Crystal record: Y5BSe4 (I4/m)

This crystal was modelled from La5CSe4 (I4) by replacing La by Y, then replacing C by B.

Method
The geometry is from r2SCAN (our DFT code, 500 eV cutoff) under symmetry constraints. Values from PBEsol (our DFT code) and the machine-learned potential MACE-MPA-0 follow a separate relaxation.

Computing times, on virtual CPUs of a shared AMD EPYC server
Method | k-points | One run
r2SCAN (our DFT code) | 6×6×6 | 44 s on 1 CPU
r2SCAN (VASP) | 6×6×6 | not given
PBEsol (our DFT code) | 6×6×6 | 31 s on 1 CPU
TASK (VASP) | 6×6×6 | not given
r2SCAN+D3(BJ)-ATM (our DFT code) | 6×6×6 | 37 s on 1 CPU
HSE06 (our DFT code) | 6×6×6 | 79 s on 8 CPUs
MACE-MPA-0 | n/a | under 1 s on 1 CPU
One run is the wall time to compute the 10-atom cell from scratch, at fixed geometry with those k-points, plus any analysis of its bands, orbitals and charges, which differs between methods.

The density of states is a broadened average over interpolated bands, and can be 20% or more from the value at the Fermi level itself.

Structure
The crystal is tetragonal (I4/m). Its primitive cell in extended XYZ format, in Å:
10
Lattice="-4.5227 4.5227 2.8446 4.5227 -4.5227 2.8446 4.5227 4.5227 -2.8446" pbc="T T T"
B 0 0 3.001
Se 2.752 0.845 0.157
Se 0.845 6.293 0.157
Se 1.771 3.677 3.001
Se 3.677 -1.771 3.001
Y 0 0 0.157
Y 2.439 0.827 3.001
Y 5.35 2.084 0.157
Y 2.084 3.696 0.157
Y -0.827 2.439 3.001

Properties
Formation energy (eV/atom): r2SCAN gives −1.804, PBEsol gives −1.613, MACE-MPA-0 gives −1.560
Volume per atom (Å³): r2SCAN gives 23.27, PBEsol gives 22.34, MACE-MPA-0 gives 23.33
Bulk modulus (GPa): PBEsol gives 83, MACE-MPA-0 gives 73
Density of states at E_F (states/eV per atom): r2SCAN gives 0.32, PBEsol gives 0.33
Shear modulus (GPa): PBEsol gives 53, MACE-MPA-0 gives 45
Debye temperature from elasticity (K): PBEsol gives 355, MACE-MPA-0 gives 332
Highest phonon at Γ (cm⁻¹): PBEsol gives 447, MACE-MPA-0 gives 425

It has no band gap in r2SCAN, and the states at the Fermi level are mainly Y d. It has none in HSE06 either.

Stability
At 0 K, PBEsol finds no imaginary vibration at the zone centre.